Monoclinic PtNb2Te6 from first principles

The starting structure is a calculated one, made by putting other elements into a structure from the Materials Project or the Crystallography Open Database and relaxing it with the learned potential PET-OMat.

How was it computed?
Structure relaxed by r2SCAN+rVV10 in our DFT code. Relaxed separately: rVV10 (our DFT code).

Computing times, on virtual CPUs of a shared AMD EPYC server
Method | k-points | One run
r2SCAN+rVV10 (our DFT code) | 9×9×9 | 3 min on 2 CPUs
r2SCAN+rVV10 (VASP) | 9×9×9 | not given
rVV10 (our DFT code) | 9×9×9 | 1.7 min on 2 CPUs
r2SCAN (our DFT code) | 9×9×9 | 78 s on 4 CPUs
HSE06 (our DFT code) | 9×9×9 | 1.8 min on 16 CPUs
One run is the wall time to compute the 9-atom cell from scratch, at fixed geometry with those k-points, plus any analysis of its bands, orbitals and charges, which differs between methods.

The density of states is a broadened average over interpolated bands, and can be 20% or more from the value at the Fermi level itself.

Where are the atoms?
data_PtNb2Te6
_symmetry_space_group_name_H-M 'C2/m'
_symmetry_Int_Tables_number 12
_cell_length_a 13.734
_cell_length_b 3.582
_cell_length_c 11.267
_cell_angle_alpha 90
_cell_angle_beta 117.51
_cell_angle_gamma 90
loop_
_atom_site_label
_atom_site_fract_x
_atom_site_fract_y
_atom_site_fract_z
Nb1 0.6719 0 0.2837
Te1 0.0014 0 0.7673
Te2 0.2149 0 0.1218
Te3 0.3371 0 0.4596
Pt1 0 0 0

What does the calculation predict?
Property | r2SCAN+rVV10 | rVV10
Formation energy (eV/atom) | −0.467 | −0.335
Volume per atom (Å³) | 27.31 | 28.26
Density of states at E_F (states/eV per atom) | 0.25 | 0.29
Highest phonon at Γ (cm⁻¹) | n/a | 225

It has no band gap in r2SCAN+rVV10, and the states at the Fermi level are mainly Nb d and Te p. It has none in HSE06 either.

What is known of its stability?
At 0 K, rVV10 finds no imaginary vibration at the zone centre.